Crystal record: Ca2Fe5B4 (Fmmm)

The starting structure is that of Sr2Rh5B4 (Fmmm), with Rh replaced by Fe, and Sr replaced by Ca.

Method
VASP relaxed the atoms and the lattice in PBE, with PBE PAW potentials (B, Ca_pv, Fe_pv), a 520 eV cutoff, Gaussian smearing of 0.1 eV and 6×6×6 k-points along the computed cell's own vectors. The spins are collinear and spin–orbit coupling is left out, so no moment has an orbital part. An atom's moment is the part within a sphere round it, so the atoms' moments needn't add up to the cell's. In a test, such moments on V to Ni lay typically 0.2 to 0.4 μB from measured ordered moments. In a test, a search of spin orders like the one below ended with antiparallel spins for three in four known antiferromagnets, and with parallel ones for seven in eight ferromagnets.

Computing times, on virtual CPUs of a shared Intel Xeon server
Method | k-points | Work | Runs | Total CPU time
PBE (VASP) | 6×6×6 | 1 cell of 11 atoms, relaxed | 7 | 5.3 h
A total includes any relaxation, mostly from another method's geometry, and further runs for band edges, spin states, other properties or references, whose cells and meshes can differ.

The PBE formation energy is against the pure elements, each relaxed by the same method, and has no fitted corrections. In a test on known compounds, such values lay typically 0.05 eV per atom from measured enthalpies, and over 0.18 in one case of ten. It doesn't show whether the crystal is stable against other compounds.

Results
Property | Method and value
Net spin moment of the 11-atom cell | PBE gives 5.69 μB
Formation energy | PBE gives −0.230 eV/atom
Volume | PBE gives 11.90 Å³ per atom

In PBE the state given has parallel spins, and no gap or one of under 0.1 eV. Its spins started with sizes of 3 μB on Fe. The crystal was first relaxed from a start with parallel spins, and two other patterns of signs were then tried at that geometry. The first state is the one given. The nearest other had antiparallel spins that cancel, and lay 22 meV per atom of Fe above it. An order that wasn't tried may lie lower. The relaxation kept the symmetry of the atoms and their starting spins. Any distortions of under 0.02 Å were then averaged out.

Structure
The crystal is orthorhombic, Fmmm (No. 69), with a = 5.131 Å, b = 9.512 Å, c = 10.725 Å. These and the sites are of the conventional cell, and the computed one has 11 atoms.

Element | Site | Position | Spin moment in PBE (μB)
B | 16m | 0, 0.3398, 0.1337 | −0.06
Ca | 8i | 0, 0, 0.1497 | −0.05
Fe | 4b | 0, 0, 1/2 | 1.62
Fe | 8e | 1/4, 1/4, 0 | 1.77
Fe | 8f | 1/4, 1/4, 1/4 | 0.44